Crystal record: Pt3VO4F3 (R3)

The starting structure is that of Sn3PO4F3 (R3), with P replaced by V, and Sn replaced by Pt.

Method
VASP relaxed the atoms and the lattice in PBE+U, with PBE PAW potentials (O, F, V_pv, Pt), a 520 eV cutoff, Gaussian smearing of 0.05 eV, U = 3.25 eV on V d and 5×5×5 k-points along the computed cell's own vectors. r2SCAN was run once at that geometry, with no U, from the same starting spins. The spins are collinear and spin–orbit coupling is left out, so no moment has an orbital part. An atom's moment is the part within a sphere round it, so the atoms' moments needn't add up to the cell's.

Computing times, on virtual CPUs of a shared Intel Xeon server
Method | k-points | Work | Runs | Total CPU time
PBE+U (VASP) | 5×5×5 | 1 cell of 11 atoms, relaxed | 8 | 4.3 h
r2SCAN (VASP) | 5×5×5 | 1 cell of 11 atoms, fixed geometry | 1 | 54 min
A total includes any relaxation, mostly from another method's geometry, and further runs for band edges, spin states, other properties or references, whose cells and meshes can differ.

The atoms moved far, or the cell changed much in shape, as it relaxed. So its bonds may not be those of the starting structure. The PBE+U formation energy is against the pure elements, each relaxed by the same method but with no U on V. It includes the fitted corrections of Wang et al. (2021) that the Materials Project uses: −0.687 eV for each O, −0.462 eV for each F and −1.700 eV for each V. In a test on known compounds, such values lay typically 0.05 eV per atom from measured enthalpies, and over 0.18 in one case of ten. It doesn't show whether the crystal is stable against other compounds.

Structure
The crystal is trigonal, R3 (No. 146, hexagonal axes), with a = 10.956 Å, c = 5.314 Å. These and the sites are of the conventional cell, and the computed one has 11 atoms.

Element | Site | Position | Spin moment in PBE+U (μB) | Spin moment in r2SCAN (μB)
O | 3a | 0, 0, 0.4709 | 0.00 | 0.00
O | 9b | 0.5575, 0.1744, 0.2418 | 0.00 | 0.00
F | 9b | 0.2156, 0.2574, 0.2654 | 0.00 | 0.00
V | 3a | 0, 0, 0.0607 | 0.00 | 0.00
Pt | 9b | 0.1977, 0.1454, 0.5819 | 0.00 | 0.00

Results
Property | Method and value
Net spin moment of the 11-atom cell | PBE+U gives 0.00 μB, r2SCAN gives 0.00 μB
Formation energy | PBE+U gives −1.272 eV/atom
Volume | PBE+U gives 16.74 Å³ per atom

In PBE+U the state given has no atom with a moment of 0.1 μB or more, and a gap at the computed k-points. Its spins started with sizes of 3 μB on V. The crystal was first relaxed from a start with parallel spins, and two other patterns of signs were then tried at that geometry. Both ended with much the same moments as the first. An order that wasn't tried may lie lower. The relaxation kept the symmetry of the atoms and their starting spins. Any distortions of under 0.02 Å were then averaged out.